Relaxed structures: RuCo2NiSi8

In RuCo2NiSi8, every Ni atom was replaced by Ti, Pd or Pt. Each began in the structure of RuCo2NiSi8, and the atoms and the lattice relaxed within its symmetry.

RuCo2NiSi8 (Pmmm), unstable to distortion according to a learned potential, relaxed in r2SCAN (VASP):
{"group": "Pmmm", "cell": {"a": 3.754, "b": 5.563, "c": 7.57}, "sites": [["Co", "2q", 0, 0, 0.2412], ["Ni", "1f", 0.5, 0.5, 0], ["Ru", "1h", 0.5, 0.5, 0.5], ["Si", "2m", 0, 0.2501, 0], ["Si", "2n", 0, 0.2237, 0.5], ["Si", "4v", 0.5, 0.2386, 0.2443]]}

RuCo2TiSi8 (Pmmm), relaxed in PBEsol (VASP):
{"group": "Pmmm", "cell": {"a": 3.833, "b": 6.508, "c": 6.564}, "sites": [["Co", "2m", 0, 0.2884, 0], ["Ru", "1h", 0.5, 0.5, 0.5], ["Si", "2q", 0, 0, 0.2112], ["Si", "2r", 0, 0.5, 0.2794], ["Si", "4v", 0.5, 0.2588, 0.2028], ["Ti", "1d", 0.5, 0, 0.5]]}

RuCo2PdSi8 (Pmmm), unstable to distortion according to a learned potential, relaxed in r2SCAN (VASP):
{"group": "Pmmm", "cell": {"a": 3.764, "b": 5.858, "c": 7.509}, "sites": [["Co", "2q", 0, 0, 0.2484], ["Pd", "1f", 0.5, 0.5, 0], ["Ru", "1h", 0.5, 0.5, 0.5], ["Si", "2m", 0, 0.2225, 0], ["Si", "2n", 0, 0.2298, 0.5], ["Si", "4v", 0.5, 0.2242, 0.2564]]}

RuCo2PtSi8 (Pmmm), unstable to distortion according to a learned potential, relaxed in r2SCAN (VASP):
{"group": "Pmmm", "cell": {"a": 3.781, "b": 5.803, "c": 7.563}, "sites": [["Co", "2q", 0, 0, 0.248], ["Pt", "1f", 0.5, 0.5, 0], ["Ru", "1h", 0.5, 0.5, 0.5], ["Si", "2m", 0, 0.2231, 0], ["Si", "2n", 0, 0.2298, 0.5], ["Si", "4v", 0.5, 0.2254, 0.2565]]}

RuCo2TiSi8 (Pmmm), held on the lattice of RuCo2NiSi8, relaxed in r2SCAN (VASP):
{"group": "Pmmm", "cell": {"a": 3.753, "b": 5.565, "c": 7.569}, "sites": [["Co", "2q", 0, 0, 0.2568], ["Ru", "1h", 0.5, 0.5, 0.5], ["Si", "2m", 0, 0.2123, 0], ["Si", "2n", 0, 0.231, 0.5], ["Si", "4v", 0.5, 0.2198, 0.2568], ["Ti", "1f", 0.5, 0.5, 0]]}

RuCo2TiSi8 (Pmmm), held on the lattice of RuCo2NiSi8, relaxed in PBEsol (VASP):
{"group": "Pmmm", "cell": {"a": 3.755, "b": 5.549, "c": 7.577}, "sites": [["Co", "2q", 0, 0, 0.2568], ["Ru", "1h", 0.5, 0.5, 0.5], ["Si", "2m", 0, 0.2142, 0], ["Si", "2n", 0, 0.2317, 0.5], ["Si", "4v", 0.5, 0.222, 0.256], ["Ti", "1f", 0.5, 0.5, 0]]}
